Monoclinic In7AlP6As2 from first principles

In7AlP6As2 was modelled from In7GaP6As2 (Pm; itself made from InP by substitution) by replacing Ga by Al.

How was it computed?
The geometry is from LDA (Quantum ESPRESSO, 50 Ry cutoff) under symmetry constraints. Single-point runs followed with the hybrid HSE06@PBE (GPAW).

Computing times, on virtual CPUs of a shared server
Method | k-points | One run
LDA (Quantum ESPRESSO) | 4×6×2 | not given
SCAN (GPAW) | 4×6×2 | 10 min on 8 CPUs
HSE06@PBE (GPAW) | 2×3×1 | 87 s on 4 CPUs
One run is the wall time to compute the 16-atom cell from scratch, at fixed geometry with those k-points, plus any analysis of its bands, orbitals and charges, which differs between methods.

The formation energy's elemental references include orthorhombic P.

Where are the atoms?
Monoclinic, Pm (No. 6), with a = 7.126 Å, b = 4.123 Å, c = 13.646 Å, β = 100.0°
P 1a (0.186, 0, 0.5627), 1b (0.187, 1/2, 0.0593), 1a (0.688, 0, 0.0619), 1b (0.937, 1/2, 0.3140), 1b (0.691, 1/2, 0.5727), 1b (0.450, 1/2, 0.8090)
Al 1b (0.743, 1/2, 0.7480)
As 1a (0.921, 0, 0.8048), 1a (0.440, 0, 0.3155)
In 1a (0.998, 0, 0.9982), 1a (0.755, 0, 0.2488), 1b (0.998, 1/2, 0.5024), 1a (0.504, 0, 0.5081), 1a (0.255, 0, 0.7495), 1b (0.503, 1/2, 0.9978), 1b (0.244, 1/2, 0.2473)

What does the calculation predict?
Property | LDA | HSE06@PBE
Band gap (eV) | 0.53 | 1.50
Formation energy (eV/atom) | −0.246 | n/a
Volume per atom (Å³) | 24.67 | n/a

In LDA the gap is direct; the valence edge is mainly P p and As p; the conduction edge is mainly In s and P s. Local-orbital PBE in the program CP2K disagrees on the volume per atom, giving 26.63 Å³. The tight-binding model GFN1-xTB has no result, as it failed a test of convergence.

What is known of its stability?
At 0 K, the machine-learned potential MACE-MPA-0+D3(BJ) finds no imaginary vibration in a supercell of 32 atoms.